In3Al3PSb5 (Pmm2)

In3Al3PSb5 was modelled from In3Ga3AsSb5 (Pmm2; itself made from InSb by substitution) by replacing As by P, then replacing Ga by Al.

How was it computed?
We optimised the atoms and lattice with plane-wave PBEsol in VASP, keeping the symmetry. We then ran r2SCAN (VASP) on the result. For comparison we relaxed it with the machine-learned potential PET-MAD-S 1.6.

Computing times, on virtual CPUs of a shared Intel Xeon server
Method | k-points | One run
PBEsol (VASP) | 6×6×4 | 3.6 min on 2 CPUs
r2SCAN (VASP) | 6×6×4 | 7.1 min on 2 CPUs
MS-PBEl (VASP) | 6×6×4 | 6.7 min on 2 CPUs
HSE06 (VASP) | 6×6×4 | 41 min on 16 CPUs
PET-MAD-S 1.6 | n/a | under 1 s on 1 CPU
One run is the wall time to compute the 12-atom cell from scratch, at fixed geometry with those k-points, plus any analysis of its bands, orbitals and charges, which differs between methods. HSE06 (VASP) takes its exact exchange from every second k-point along each axis.

The formation energy's elemental references include orthorhombic P. Optical values are for the mean permittivity over polarisations, from direct transitions, broadened by 0.1 eV or more, and lack excitons, local fields and phonons. They have a k-mesh of their own (8×8×6), which can leave them a few per cent off. Free electrons have Gaussian fillings of 0.2 eV here, and an assumed damping of 0.1 eV. In tests on known metals, the reflectance of orange or red light was typically 5 points off, but up to 30 in coloured ones such as copper and gold. In tests on known crystals, the index and extinction at 193 nm were typically 0.1 off, and at times 0.6.

Where are the atoms?
Orthorhombic, Pmm2 (No. 25), with a = 5.430 Å, b = 5.614 Å, c = 9.304 Å
Al 1a (0, 0, 0.105), 1a (0, 0, 0.415), 1d (1/2, 1/2, 0.964)
P 1b (0, 1/2, 0.721)
In 1d (1/2, 1/2, 0.652), 1a (0, 0, 0.751), 1d (1/2, 1/2, 0.290)
Sb 1c (1/2, 0, 0.888), 1c (1/2, 0, 0.544), 1b (0, 1/2, 0.418), 1c (1/2, 0, 0.212), 1b (0, 1/2, 0.040)

What is known of its stability?
At 0 K, PET-MAD-S 1.6 finds a vibration that is very soft or unstable. In PBEsol it is unstable against its elements.

What does the calculation predict?
Property | PBEsol | PET-MAD-S 1.6 | r2SCAN
Formation energy (eV/atom) | 0.051 | 0.055 | n/a
Volume per atom (Å³) | 23.64 | 24.76 | n/a
Reflectance at 589 nm (%) | 72.5 | n/a | 66.0
Refractive index at 589 nm | 3.30 | n/a | 3.54
Extinction coefficient at 193 nm | 2.34 | n/a | 2.35
Bulk modulus (GPa) | n/a | 52 | n/a

It has no band gap in PBEsol. It has none in HSE06 either.